Relaxed structures: SiO2

Films of SiO2 with (001) faces were cut to different thicknesses. Each has the bulk's composition, and bare surfaces. The in-plane lattice was held at the bulk's, and all atoms relaxed.

The (001) surface of SiO2 (P41212), 5.3 Å film, relaxed in HSE06 (VASP):
9
Lattice="5.0729 0 0 0 5.0729 0 0 0 17.5496" pbc="T T F"
O 1.843 3.647 6.66
Si 3.173 3.455 7.349
O 3.883 2.049 7.619
O 4.009 4.556 8.133
Si 4.125 0.947 8.775
O 0.516 1.064 9.417
O 3.024 1.19 9.931
Si 1.618 1.9 10.201
O 1.426 3.23 10.889

The (001) surface of SiO2 (P41212), 7.0 Å film, relaxed in r2SCAN-L (VASP):
12
Lattice="4.933 0 0 0 4.933 0 0 0 19.3087" pbc="T T F"
O 1.788 3.834 6.67
Si 3.058 3.421 7.39
O 3.641 1.934 7.561
O 3.983 4.36 8.317
Si 4.102 0.975 8.78
O 0.693 1.241 9.233
O 3.159 1.226 10.076
Si 1.636 1.491 10.528
O 1.516 3.039 10.991
O 1.175 0.532 11.748
Si 0.592 3.979 11.919
O 4.255 3.565 12.639
